Crystal record: Lu2Pt5Si2 (P4/mmm)

Lu2Pt5Si2 was derived from Y2Pt5Si2 (P4/mmm) by replacing Y by Lu.

We optimised the atoms and lattice with plane-wave PBEsol, keeping the symmetry. For comparison we relaxed it with the hybrid HSE06, the machine-learned potential PET-OMat-S and the hybrid HSEsol.

Computing times, on virtual CPUs of a shared AMD EPYC server
Method | k-points | One run
PBEsol | 7×7×4 | 41 s on 1 CPU
r2SCAN | 7×7×4 | 29 s on 1 CPU
HSE06 | 7×7×4 | 53 s on 6 CPUs
HSEsol | 7×7×4 | 1.7 min on 16 CPUs
PET-OMat-S | n/a | under 1 s on 1 CPU
One run is the wall time to compute the 9-atom cell from scratch, at fixed geometry with those k-points, plus any analysis of its bands, orbitals and charges, which differs between methods.

HSE06 tends to make a metal's bands too wide and its moments too large, so a GGA is often nearer to measurement. HSEsol tends to make a metal's bands too wide and its moments too large, so a GGA is often nearer to measurement. HSEsol is HSE06's screened hybrid on PBEsol in place of PBE. The density of states is a broadened average over interpolated bands, and can be 20% or more from the value at the Fermi level itself.

data_Lu2Pt5Si2
_symmetry_space_group_name_H-M 'P4/mmm'
_symmetry_Int_Tables_number 123
_cell_length_a 4.074
_cell_length_b 4.074
_cell_length_c 8.883
_cell_angle_alpha 90
_cell_angle_beta 90
_cell_angle_gamma 90
loop_
_atom_site_label
_atom_site_fract_x
_atom_site_fract_y
_atom_site_fract_z
Si1 0.5 0.5 0.3714
Lu1 0 0 0
Lu2 0 0 0.5
Pt1 0.5 0.5 0
Pt2 0 0.5 0.2316

Formation energy (eV/atom): PBEsol gives −1.106, HSE06 gives −1.250, PET-OMat-S gives −1.113
Volume per atom (Å³): PBEsol gives 16.38, HSE06 gives 16.67, PET-OMat-S gives 16.91, HSEsol gives 16.27
Bulk modulus (GPa): PBEsol gives 186, HSE06 gives 176, PET-OMat-S gives 165
Density of states at E_F (states/eV per atom): PBEsol gives 0.33, HSE06 gives 0.26, HSEsol gives 0.25
Shear modulus (GPa): PBEsol gives 69, HSE06 gives 67, PET-OMat-S gives 58
Debye temperature from elasticity (K): PBEsol gives 278, HSE06 gives 274, PET-OMat-S gives 256
Highest phonon at Γ (cm⁻¹): PBEsol gives 501, HSE06 gives 479, PET-OMat-S gives 490

It has no band gap in PBEsol. It has none in HSE06 or HSEsol either.

At 0 K, PBEsol finds no imaginary vibration at the zone centre.